Relaxed structures: NiFe

In NiFe, every Ni atom was replaced by Co, Pd or Pt. Each began in the structure of NiFe, and the atoms and the lattice relaxed within its symmetry.

CoFe (P4/mmm), spin-polarized, relaxed in PBEsol (VASP):
{"group": "P4/mmm", "cell": {"a": 2.43, "c": 10.943}, "sites": [["Co", "1d", 0.5, 0.5, 0.5], ["Co", "2g", 0, 0, 0.3424], ["Fe", "1a", 0, 0, 0], ["Fe", "2h", 0.5, 0.5, 0.1757]]}

PdFe (P4/mmm), spin-polarized, relaxed in PBEsol (VASP):
{"group": "P4/mmm", "cell": {"a": 2.818, "c": 9.861}, "sites": [["Fe", "1a", 0, 0, 0], ["Fe", "2h", 0.5, 0.5, 0.1418], ["Pd", "1d", 0.5, 0.5, 0.5], ["Pd", "2g", 0, 0, 0.3045]]}

PtFe (P4/mmm), spin-polarized, relaxed in PBEsol (VASP):
{"group": "P4/mmm", "cell": {"a": 2.797, "c": 10.118}, "sites": [["Fe", "1a", 0, 0, 0], ["Fe", "2h", 0.5, 0.5, 0.1398], ["Pt", "1d", 0.5, 0.5, 0.5], ["Pt", "2g", 0, 0, 0.3026]]}

PdFe (P4/mmm), held on the lattice of NiFe, spin-polarized, relaxed in PBEsol (VASP):
{"group": "P4/mmm", "cell": {"a": 2.422, "c": 10.97}, "sites": [["Fe", "1a", 0, 0, 0], ["Fe", "2h", 0.5, 0.5, 0.1434], ["Pd", "1d", 0.5, 0.5, 0.5], ["Pd", "2g", 0, 0, 0.3112]]}
